Relaxed structures: Ti2CuAl3

In Ti2CuAl3, one Cu atom in 4 was replaced by Co, Pt or Au. All runs used one cell of 24 atoms, in which the atoms and the lattice relaxed.

Ti2CuAl3 (P3m1), relaxed in PBEsol (Quantum ESPRESSO):
{"group": "P3m1", "cell": {"a": 2.825, "c": 13.219}, "sites": [["Al", "1b", "1/3", "2/3", 0.0824], ["Al", "1b", "1/3", "2/3", 0.7391], ["Al", "1c", "2/3", "1/3", 0.2539], ["Cu", "1c", "2/3", "1/3", 0.5885], ["Ti", "1b", "1/3", "2/3", 0.424], ["Ti", "1c", "2/3", "1/3", 0.912]]}

Ti2CuAl3 (P3m1), relaxed in r2SCAN-L (VASP):
{"group": "P3m1", "cell": {"a": 2.835, "c": 13.249}, "sites": [["Al", "1b", "1/3", "2/3", 0.0837], ["Al", "1b", "1/3", "2/3", 0.7402], ["Al", "1c", "2/3", "1/3", 0.2519], ["Cu", "1c", "2/3", "1/3", 0.589], ["Ti", "1b", "1/3", "2/3", 0.4221], ["Ti", "1c", "2/3", "1/3", 0.9131]]}

Pt substituting for Cu in Ti2CuAl3 (P3m1), 1 in 4, relaxed in r2SCAN (VASP):
{"group": "P3m1", "cell": {"a": 5.697, "c": 13.249}, "sites": [["Al", "1a", 0, 0, 0.7473], ["Al", "1c", "2/3", "1/3", 0.2588], ["Al", "1c", "2/3", "1/3", 0.9165], ["Al", "3d", 0.1668, 0.3336, 0.916], ["Al", "3d", 0.1678, 0.3356, 0.2608], ["Al", "3d", 0.5002, 0.0005, 0.7473], ["Cu", "3d", 0.5008, 0.0016, 0.4101], ["Pt", "1a", 0, 0, 0.4159], ["Ti", "1a", 0, 0, 0.0874], ["Ti", "1c", "2/3", "1/3", 0.5771], ["Ti", "3d", 0.0019, 0.501, 0.0872], ["Ti", "3d", 0.1678, 0.3356, 0.5776]]}

Pt substituting for Cu in Ti2CuAl3 (P3m1), 1 in 4, relaxed in PBEsol (Quantum ESPRESSO):
{"group": "P3m1", "cell": {"a": 5.671, "c": 13.198}, "sites": [["Al", "1a", 0, 0, 0.7461], ["Al", "1c", "2/3", "1/3", 0.2591], ["Al", "1c", "2/3", "1/3", 0.9175], ["Al", "3d", 0.1667, 0.3334, 0.9172], ["Al", "3d", 0.1677, 0.3355, 0.2605], ["Al", "3d", 0.5003, 0.0005, 0.7462], ["Cu", "3d", 0.5004, 0.0009, 0.4107], ["Pt", "1a", 0, 0, 0.4161], ["Ti", "1a", 0, 0, 0.088], ["Ti", "1c", "2/3", "1/3", 0.576], ["Ti", "3d", 0.0008, 0.5004, 0.0876], ["Ti", "3d", 0.1682, 0.3365, 0.5769]]}

Pt substituting for Cu in Ti2CuAl3 (P3m1), 1 in 4, relaxed in r2SCAN-L (VASP):
{"group": "P3m1", "cell": {"a": 5.695, "c": 13.222}, "sites": [["Al", "1a", 0, 0, 0.748], ["Al", "1c", "2/3", "1/3", 0.2579], ["Al", "1c", "2/3", "1/3", 0.9163], ["Al", "3d", 0.1667, 0.3333, 0.9161], ["Al", "3d", 0.168, 0.336, 0.2595], ["Al", "3d", 0.5003, 0.0006, 0.7481], ["Cu", "3d", 0.5004, 0.0008, 0.4102], ["Pt", "1a", 0, 0, 0.4154], ["Ti", "1a", 0, 0, 0.0872], ["Ti", "1c", "2/3", "1/3", 0.5779], ["Ti", "3d", 0.001, 0.5005, 0.0866], ["Ti", "3d", 0.1682, 0.3364, 0.5786]]}

Au substituting for Cu in Ti2CuAl3 (P3m1), 1 in 4, relaxed in r2SCAN (VASP):
{"group": "P3m1", "cell": {"a": 5.702, "c": 13.332}, "sites": [["Al", "1a", 0, 0, 0.7476], ["Al", "1c", "2/3", "1/3", 0.2593], ["Al", "1c", "2/3", "1/3", 0.9162], ["Al", "3d", 0.1665, 0.333, 0.9166], ["Al", "3d", 0.1693, 0.3386, 0.2575], ["Al", "3d", 0.5004, 0.0008, 0.7488], ["Au", "1a", 0, 0, 0.4127], ["Cu", "3d", 0.0013, 0.5006, 0.4107], ["Ti", "1a", 0, 0, 0.0864], ["Ti", "1c", "2/3", "1/3", 0.5783], ["Ti", "3d", 0.1719, 0.3437, 0.58], ["Ti", "3d", 0.5014, 0.0027, 0.0862]]}

Au substituting for Cu in Ti2CuAl3 (P3m1), 1 in 4, relaxed in PBEsol (Quantum ESPRESSO):
{"group": "P3m1", "cell": {"a": 5.677, "c": 13.271}, "sites": [["Al", "1a", 0, 0, 0.7464], ["Al", "1c", "2/3", "1/3", 0.2597], ["Al", "1c", "2/3", "1/3", 0.9173], ["Al", "3d", 0.1665, 0.333, 0.9178], ["Al", "3d", 0.1693, 0.3386, 0.2574], ["Al", "3d", 0.5004, 0.0009, 0.7477], ["Au", "1a", 0, 0, 0.4129], ["Cu", "3d", 0.0017, 0.5008, 0.4112], ["Ti", "1a", 0, 0, 0.087], ["Ti", "1c", "2/3", "1/3", 0.577], ["Ti", "3d", 0.172, 0.344, 0.579], ["Ti", "3d", 0.5017, 0.0033, 0.0868]]}

Au substituting for Cu in Ti2CuAl3 (P3m1), 1 in 4, relaxed in r2SCAN-L (VASP):
{"group": "P3m1", "cell": {"a": 5.7, "c": 13.303}, "sites": [["Al", "1a", 0, 0, 0.7487], ["Al", "1c", "2/3", "1/3", 0.2584], ["Al", "1c", "2/3", "1/3", 0.9161], ["Al", "3d", 0.1664, 0.3328, 0.9165], ["Al", "3d", 0.1695, 0.3391, 0.256], ["Al", "3d", 0.5005, 0.001, 0.7496], ["Au", "1a", 0, 0, 0.4129], ["Cu", "3d", 0.0022, 0.5011, 0.4106], ["Ti", "1a", 0, 0, 0.0862], ["Ti", "1c", "2/3", "1/3", 0.579], ["Ti", "3d", 0.1716, 0.3432, 0.5812], ["Ti", "3d", 0.5013, 0.0027, 0.0856]]}
